W2O3I2Br2 (P1)

W2O3I2Br2 was derived from W2O3I4 (C2/m) by replacing 50% of the I by Br in an ordered pattern.

Method
Structure relaxed by r2SCAN+rVV10 in the program VASP.

Computing times, on virtual CPUs of a shared Intel Xeon server
Method | k-points | One run
r2SCAN+rVV10 (VASP) | 3×3×3 | 5.4 min on 12 CPUs
r2SCAN+rVV10 (VASP, second run) | 3×3×3 | 8.7 min on 4 CPUs
TM (VASP) | 3×3×3 | 6.5 min on 4 CPUs
HSE06 (VASP) | 2×2×2 | 11 min on 16 CPUs
One run is the wall time to compute the 18-atom cell from scratch, at fixed geometry with those k-points, plus any analysis of its bands, orbitals and charges, which differs between methods.

The formation energy's elemental references include the Br2 molecule and the I2 molecule.

Structure
The crystal is triclinic, P1 (No. 1), with a = 7.425 Å, b = 8.385 Å, c = 9.089 Å, α = 63.4°, β = 67.1°, γ = 63.7°. Its sites are O (0.268, 0.465, 0.001), (0.733, 0.535, 0), (0.907, 0.752, 0.003), (0.092, 0.248, 0.996), (0.662, 0.246, 0.000), (0.338, 0.754, 0.000); I (0.081, 0.102, 0.715), (0.427, 0.914, 0.237), (0.605, 0.625, 0.655), (0.404, 0.374, 0.345); Br (0.925, 0.907, 0.255), (0.559, 0.074, 0.798), (0.909, 0.378, 0.315), (0.092, 0.625, 0.682); W (0.001, 0.500, 0.998), (0.500, 0.500, 0.999), (0.792, 0.999, 0.002), (0.205, 0.000, 0.999).

Properties
Formation energy (eV/atom): r2SCAN+rVV10 gives −1.417
Volume per atom (Å³): r2SCAN+rVV10 gives 24.47

It has no band gap in r2SCAN+rVV10. The hybrid PBEsol0 in the program VASP has no result, as it ends with partly filled bands, in which exact exchange at long range can trap a run.